Relaxed structures: Cs3ZnCl5

A uniaxial stress strained Cs3ZnCl5 along [110]. Positive strain is tensile. Indices refer to the conventional cell of the ordered crystal (I4/mcm). The atoms and the rest of the lattice relaxed, so that the only stress is the imposed one.

Cs3ZnCl5 (I4/mcm), -3% uniaxial strain along [110], relaxed in PBEsol (VASP):
{"group": "Fmmm", "cell": {"a": 12.526, "b": 12.916, "c": 14.566}, "sites": [["Cl", "8e", 0.25, 0.25, 0], ["Cl", "16m", 0, 0.1407, 0.3424], ["Cl", "16n", 0.1435, 0, 0.1573], ["Cs", "8f", 0.25, 0.25, 0.25], ["Cs", "8g", 0.162, 0, 0.5], ["Cs", "8h", 0, 0.1619, 0], ["Zn", "8i", 0, 0, 0.2506]]}

Cs3ZnCl5 (I4/mcm), -1.5% uniaxial strain along [110], relaxed in PBEsol (VASP):
{"group": "Fmmm", "cell": {"a": 12.72, "b": 12.914, "c": 14.452}, "sites": [["Cl", "8e", 0.25, 0.25, 0], ["Cl", "16m", 0, 0.1407, 0.3428], ["Cl", "16n", 0.1421, 0, 0.157], ["Cs", "8f", 0.25, 0.25, 0.25], ["Cs", "8g", 0.1627, 0, 0.5], ["Cs", "8h", 0, 0.1628, 0], ["Zn", "8i", 0, 0, 0.2502]]}

Cs3ZnCl5 (I4/mcm), +1.5% uniaxial strain along [110], relaxed in PBEsol (VASP):
{"group": "Fmmm", "cell": {"a": 12.914, "b": 13.107, "c": 14.246}, "sites": [["Cl", "8e", 0.25, 0.25, 0], ["Cl", "16m", 0, 0.1392, 0.1567], ["Cl", "16n", 0.1405, 0, 0.3437], ["Cs", "8f", 0.25, 0.25, 0.25], ["Cs", "8g", 0.1639, 0, 0], ["Cs", "8h", 0, 0.1643, 0.5], ["Zn", "8i", 0, 0, 0.2499]]}

Cs3ZnCl5 (I4/mcm), +3% uniaxial strain along [110], relaxed in PBEsol (VASP):
{"group": "Fmmm", "cell": {"a": 12.918, "b": 13.301, "c": 14.147}, "sites": [["Cl", "8e", 0.25, 0.25, 0], ["Cl", "16m", 0, 0.1378, 0.1567], ["Cl", "16n", 0.1404, 0, 0.3444], ["Cs", "8f", 0.25, 0.25, 0.25], ["Cs", "8g", 0.164, 0, 0], ["Cs", "8h", 0, 0.1651, 0.5], ["Zn", "8i", 0, 0, 0.2499]]}

Cs3ZnCl5 (I4/mcm), +3% uniaxial strain along [110], other dimensions held, relaxed in PBEsol (VASP):
{"group": "Fmmm", "cell": {"a": 12.913, "b": 13.301, "c": 14.345}, "sites": [["Cl", "8e", 0.25, 0.25, 0], ["Cl", "16m", 0, 0.1372, 0.157], ["Cl", "16n", 0.14, 0, 0.344], ["Cs", "8f", 0.25, 0.25, 0.25], ["Cs", "8g", 0.1647, 0, 0], ["Cs", "8h", 0, 0.1656, 0.5], ["Zn", "8i", 0, 0, 0.2499]]}
